Relaxed structures: TiMo2N3

In TiMo2N3, every Ti atom was replaced by V, Hf or W. Each began in the structure of TiMo2N3, and the atoms and the lattice relaxed within its symmetry.

WMo2N3 (P-6m2), unstable to distortion according to a learned potential, relaxed in PBEsol (VASP):
{"group": "P-6m2", "cell": {"a": 2.829, "c": 17.062}, "sites": [["Mo", "2g", 0, 0, 0.2518], ["Mo", "2g", 0, 0, 0.4173], ["N", "1d", "1/3", "2/3", 0.5], ["N", "1e", "2/3", "1/3", 0], ["N", "2h", "1/3", "2/3", 0.1671], ["N", "2i", "2/3", "1/3", 0.334], ["W", "2g", 0, 0, 0.0845]]}

VMo2N3 (P-6m2), held on the lattice of TiMo2N3, relaxed in PBEsol (VASP):
{"group": "P-6m2", "cell": {"a": 2.844, "c": 16.609}, "sites": [["Mo", "2g", 0, 0, 0.243], ["Mo", "2g", 0, 0, 0.4143], ["N", "1d", "1/3", "2/3", 0.5], ["N", "1e", "2/3", "1/3", 0], ["N", "2h", "1/3", "2/3", 0.1558], ["N", "2i", "2/3", "1/3", 0.3282], ["V", "2g", 0, 0, 0.0789]]}
